NaFeNbO4 (P4322)

The starting structure is that of LiZnNbO4 (P4322), with Zn replaced by Fe, and Li replaced by Na.

Method
VASP relaxed the atoms and the lattice in PBE+U, with PBE PAW potentials (O, Na_pv, Fe_pv, Nb_pv), a 520 eV cutoff, Gaussian smearing of 0.05 eV, U = 5.3 eV on Fe d and 4×4×3 k-points along the computed cell's own vectors. r2SCAN was run once at that geometry, with no U, from the same starting spins. The spins are collinear and spin–orbit coupling is left out, so no moment has an orbital part. An atom's moment is the part within a sphere round it, so the atoms' moments needn't add up to the cell's. In a test, such moments on V to Ni lay typically 0.2 to 0.4 μB from measured ordered moments. In a test, a search of spin orders like the one below ended with antiparallel spins for three in four known antiferromagnets, and with parallel ones for seven in eight ferromagnets.

Computing times, on virtual CPUs of a shared Intel Xeon server
Method | k-points | Work | Runs | Total CPU time
PBE+U (VASP) | 4×4×3 | 1 cell of 28 atoms, relaxed | 6 | 22 h
r2SCAN (VASP) | 4×4×3 | 1 cell of 28 atoms, fixed geometry | 1 | 74 min
A total includes any relaxation, mostly from another method's geometry, and further runs for band edges, spin states, other properties or references, whose cells and meshes can differ.

The PBE+U formation energy is against the pure elements, each relaxed by the same method but with no U on Fe. It includes the fitted corrections of Wang et al. (2021) that the Materials Project uses: −0.687 eV for each O and −2.256 eV for each Fe. In a test on known compounds, such values lay typically 0.05 eV per atom from measured enthalpies, and over 0.18 in one case of ten. It doesn't show whether the crystal is stable against other compounds.

Structure
The crystal is tetragonal (P4322). Its 28-atom cell in JSON:
{"lattice_angstrom": [[6.498, 0.0, 0.0], [0.0, 6.498, 0.0], [0.0, 0.0, 8.5108]], "species": ["O", "O", "O", "O", "O", "O", "O", "O", "O", "O", "O", "O", "O", "O", "O", "O", "Na", "Na", "Na", "Na", "Fe", "Fe", "Fe", "Fe", "Nb", "Nb", "Nb", "Nb"], "fractional": [[0.2757, 0.5254, 0.4843], [0.5254, 0.7243, 0.7343], [0.4746, 0.2757, 0.2343], [0.7243, 0.5254, 0.5157], [0.7243, 0.4746, 0.9843], [0.024, 0.7139, 0.2231], [0.4746, 0.7243, 0.2657], [0.5254, 0.2757, 0.7657], [0.2861, 0.024, 0.9731], [0.976, 0.2861, 0.7231], [0.7139, 0.024, 0.0269], [0.2861, 0.976, 0.5269], [0.976, 0.7139, 0.7769], [0.7139, 0.976, 0.4731], [0.024, 0.2861, 0.2769], [0.2757, 0.4746, 0.0157], [0.228, 0.0, 0.25], [0.0, 0.228, 0.0], [0.0, 0.772, 0.5], [0.772, 0.0, 0.75], [0.2658, 0.2658, 0.625], [0.2658, 0.7342, 0.875], [0.7342, 0.7342, 0.125], [0.7342, 0.2658, 0.375], [0.779, 0.5, 0.75], [0.221, 0.5, 0.25], [0.5, 0.779, 0.5], [0.5, 0.221, 0.0]]}

Spin moments in μB, in the same order of atoms:
PBE+U: 0.01 −0.01 −0.01 −0.01 0.01 0.01 0.01 0.01 −0.01 0.01 0.01 0.01 −0.01 −0.01 −0.01 −0.01 0.00 0.00 0.00 0.00 3.73 −3.73 3.73 −3.73 0.00 0.00 0.00 0.00
r2SCAN: 0.04 −0.04 −0.04 −0.04 0.04 0.04 0.04 0.04 −0.04 0.04 0.04 0.04 −0.04 −0.04 −0.04 −0.04 0.00 0.00 0.00 0.00 3.62 −3.62 3.62 −3.62 0.00 0.00 0.00 0.00

Results
Property | Method and value
Net spin moment of the 28-atom cell | PBE+U gives 0.00 μB, r2SCAN gives 0.00 μB
Formation energy | PBE+U gives −2.420 eV/atom
Volume | PBE+U gives 12.83 Å³ per atom

In PBE+U the state given has antiparallel spins that cancel, and a gap at the computed k-points. Its spins started with sizes of 5 μB on Fe. The crystal was first relaxed from a start with parallel spins, and two other patterns of signs were then tried at that geometry. The lower lay 3 meV per atom of Fe below the first state, so it was relaxed in its turn and is the one given. The first had parallel spins, with a net moment of 16.00 μB for this cell. So small a difference leaves the true order open. The relaxation kept the symmetry of the atoms and their starting spins. Any distortions of under 0.02 Å were then averaged out.